Relaxed structures: SnGeSi4

In SnGeSi4, one Sn atom in 6 (next to 1 Ge and 3 Si) was replaced by Mg, Ga or As. All runs used one cell of 36 atoms, in which the atoms and the lattice relaxed.

SnGeSi4 (P3m1), relaxed in r2SCAN (VASP):
{"group": "P3m1", "cell": {"a": 4.003, "c": 19.686}, "sites": [["Ge", "1a", 0, 0, 0.3809], ["Ge", "1b", "1/3", "2/3", 0.4231], ["Si", "1a", 0, 0, 0.8837], ["Si", "1b", "1/3", "2/3", 0.0404], ["Si", "1b", "1/3", "2/3", 0.5453], ["Si", "1b", "1/3", "2/3", 0.9206], ["Si", "1c", "2/3", "1/3", 0.0776], ["Si", "1c", "2/3", "1/3", 0.1965], ["Si", "1c", "2/3", "1/3", 0.5822], ["Si", "1c", "2/3", "1/3", 0.7011], ["Sn", "1a", 0, 0, 0.2469], ["Sn", "1a", 0, 0, 0.7517]]}

SnGeSi4 (P3m1), relaxed in PBEsol (GPAW):
{"group": "P3m1", "cell": {"a": 3.999, "c": 19.658}, "sites": [["Ge", "1a", 0, 0, 0.6194], ["Ge", "1b", "1/3", "2/3", 0.577], ["Si", "1a", 0, 0, 0.1163], ["Si", "1b", "1/3", "2/3", 0.0796], ["Si", "1b", "1/3", "2/3", 0.4544], ["Si", "1b", "1/3", "2/3", 0.9596], ["Si", "1c", "2/3", "1/3", 0.2986], ["Si", "1c", "2/3", "1/3", 0.4178], ["Si", "1c", "2/3", "1/3", 0.8035], ["Si", "1c", "2/3", "1/3", 0.9227], ["Sn", "1a", 0, 0, 0.248], ["Sn", "1a", 0, 0, 0.7531]]}

Mg substituting for Sn (next to 1 Ge and 3 Si) in SnGeSi4 (P3m1), 1 in 6, relaxed in r2SCAN (VASP):
{"group": "P31m", "cell": {"a": 6.876, "c": 19.918}, "sites": [["Ge", "1a", 0, 0, 0.6145], ["Ge", "2b", "1/3", "2/3", 0.6193], ["Ge", "3c", 0, 0.6669, 0.5747], ["Mg", "1a", 0, 0, 0.7403], ["Si", "1a", 0, 0, 0.1164], ["Si", "2b", "1/3", "2/3", 0.1172], ["Si", "3c", 0, 0.3156, 0.8071], ["Si", "3c", 0, 0.3316, 0.4171], ["Si", "3c", 0, 0.3319, 0.2996], ["Si", "3c", 0, 0.3343, 0.9241], ["Si", "3c", 0, 0.6635, 0.454], ["Si", "3c", 0, 0.6664, 0.0801], ["Si", "3c", 0, 0.6671, 0.9616], ["Sn", "1a", 0, 0, 0.2464], ["Sn", "2b", "1/3", "2/3", 0.2478], ["Sn", "2b", "1/3", "2/3", 0.7546]]}

Mg substituting for Sn (next to 1 Ge and 3 Si) in SnGeSi4 (P3m1), 1 in 6, relaxed in PBEsol (GPAW):
{"group": "P31m", "cell": {"a": 6.862, "c": 19.909}, "sites": [["Ge", "1a", 0, 0, 0.6117], ["Ge", "2b", "1/3", "2/3", 0.6211], ["Ge", "3c", 0, 0.664, 0.5748], ["Mg", "1a", 0, 0, 0.7371], ["Si", "1a", 0, 0, 0.1157], ["Si", "2b", "1/3", "2/3", 0.1174], ["Si", "3c", 0, 0.3095, 0.8072], ["Si", "3c", 0, 0.3306, 0.4171], ["Si", "3c", 0, 0.3309, 0.2995], ["Si", "3c", 0, 0.3338, 0.9243], ["Si", "3c", 0, 0.6625, 0.4539], ["Si", "3c", 0, 0.6658, 0.0801], ["Si", "3c", 0, 0.6669, 0.9616], ["Sn", "1a", 0, 0, 0.2452], ["Sn", "2b", "1/3", "2/3", 0.2476], ["Sn", "2b", "1/3", "2/3", 0.7563]]}

Ga substituting for Sn (next to 1 Ge and 3 Si) in SnGeSi4 (P3m1), 1 in 6, relaxed in r2SCAN (VASP):
{"group": "P31m", "cell": {"a": 6.879, "c": 19.693}, "sites": [["Ga", "1a", 0, 0, 0.7525], ["Ge", "1a", 0, 0, 0.6274], ["Ge", "2b", "1/3", "2/3", 0.6204], ["Ge", "3c", 0, 0.6711, 0.5792], ["Si", "1a", 0, 0, 0.1146], ["Si", "2b", "1/3", "2/3", 0.1149], ["Si", "3c", 0, 0.3144, 0.8008], ["Si", "3c", 0, 0.3323, 0.9196], ["Si", "3c", 0, 0.3334, 0.3007], ["Si", "3c", 0, 0.3337, 0.4195], ["Si", "3c", 0, 0.6662, 0.0774], ["Si", "3c", 0, 0.6662, 0.9576], ["Si", "3c", 0, 0.6674, 0.4572], ["Sn", "1a", 0, 0, 0.2467], ["Sn", "2b", "1/3", "2/3", 0.2467], ["Sn", "2b", "1/3", "2/3", 0.754]]}

Ga substituting for Sn (next to 1 Ge and 3 Si) in SnGeSi4 (P3m1), 1 in 6, relaxed in PBEsol (GPAW):
{"group": "P31m", "cell": {"a": 6.874, "c": 19.688}, "sites": [["Ga", "1a", 0, 0, 0.7519], ["Ge", "1a", 0, 0, 0.6269], ["Ge", "2b", "1/3", "2/3", 0.6208], ["Ge", "3c", 0, 0.6708, 0.5791], ["Si", "1a", 0, 0, 0.1147], ["Si", "2b", "1/3", "2/3", 0.115], ["Si", "3c", 0, 0.3156, 0.8012], ["Si", "3c", 0, 0.3327, 0.9201], ["Si", "3c", 0, 0.3334, 0.3004], ["Si", "3c", 0, 0.3336, 0.4193], ["Si", "3c", 0, 0.6663, 0.0776], ["Si", "3c", 0, 0.6664, 0.9578], ["Si", "3c", 0, 0.6671, 0.4568], ["Sn", "1a", 0, 0, 0.2463], ["Sn", "2b", "1/3", "2/3", 0.2464], ["Sn", "2b", "1/3", "2/3", 0.7543]]}

As substituting for Sn (next to 1 Ge and 3 Si) in SnGeSi4 (P3m1), 1 in 6, relaxed in r2SCAN (VASP):
{"group": "P31m", "cell": {"a": 6.882, "c": 19.72}, "sites": [["As", "1a", 0, 0, 0.7564], ["Ge", "1a", 0, 0, 0.6206], ["Ge", "2b", "1/3", "2/3", 0.6187], ["Ge", "3c", 0, 0.6669, 0.5769], ["Si", "1a", 0, 0, 0.1158], ["Si", "2b", "1/3", "2/3", 0.1165], ["Si", "3c", 0, 0.3175, 0.8033], ["Si", "3c", 0, 0.3297, 0.9219], ["Si", "3c", 0, 0.3326, 0.2995], ["Si", "3c", 0, 0.3328, 0.4181], ["Si", "3c", 0, 0.6662, 0.9592], ["Si", "3c", 0, 0.6662, 0.079], ["Si", "3c", 0, 0.6678, 0.4551], ["Sn", "1a", 0, 0, 0.2475], ["Sn", "2b", "1/3", "2/3", 0.2483], ["Sn", "2b", "1/3", "2/3", 0.7519]]}
